Crystal record: Co8GeSi7 (Pm)

This crystal was modelled from Ni8GeSi7 (Pm; itself made from NiSi by substitution) by replacing Ni by Co.

How was it computed?
PBE: plane-wave DFT (our DFT code), gave the structure
PET-OMat-S: machine-learned potential, relaxed for itself
r2SCAN: meta-GGA DFT (our DFT code), at the PBE geometry

Computing times, on virtual CPUs of a shared Intel Xeon (Granite Rapids) server
Method | k-points | One run
PBE (our DFT code) | 6×9×3 | 2.4 min on 12 CPUs
r2SCAN (our DFT code) | 6×9×3 | 5.5 min on 4 CPUs
PET-OMat-S | n/a | under 1 s on 1 CPU
One run is the wall time to compute the 16-atom cell from scratch, at fixed geometry with those k-points, plus any analysis of its bands, orbitals and charges, which differs between methods.

The spins were started parallel, and another order may lie lower.

Where are the atoms?
The crystal is monoclinic, Pm (No. 6), with a = 5.357 Å, b = 2.943 Å, c = 12.036 Å, β = 90.1°. Its sites are Si 1b (0.813, 1/2, 0.7180), 1a (0.189, 0, 0.7778), 1b (0.313, 1/2, 0.5298), 1a (0.693, 0, 0.9685), 1b (0.811, 1/2, 0.2227), 1a (0.188, 0, 0.2815), 1a (0.688, 0, 0.4705); Co 1a (0.505, 0, 0.6503), 1b (0.499, 1/2, 0.8459), 1a (0.005, 0, 0.5979), 1b (0.993, 1/2, 0.8971), 1a (0.507, 0, 0.1558), 1b (0.496, 1/2, 0.3502), 1a (0.995, 0, 0.1019), 1b (0.996, 1/2, 0.4021); Ge 1b (0.309, 1/2, 0.0300).

What does the calculation predict?
Property | PBE | PET-OMat-S | r2SCAN
Formation energy (eV/atom) | −0.475 | −0.466 | n/a
Spin moment per atom (μB) | 0.15 | n/a | 0.23
Volume per atom (Å³) | 11.86 | 11.91 | n/a
Bulk modulus (GPa) | n/a | 176 | n/a

It has no band gap in PBE, and the states at the Fermi level are mainly Co d. In VASP, PBE converged to another spin state.

What is known of its stability?
At 0 K, PET-OMat-S finds no imaginary vibration in a supercell of 64 atoms.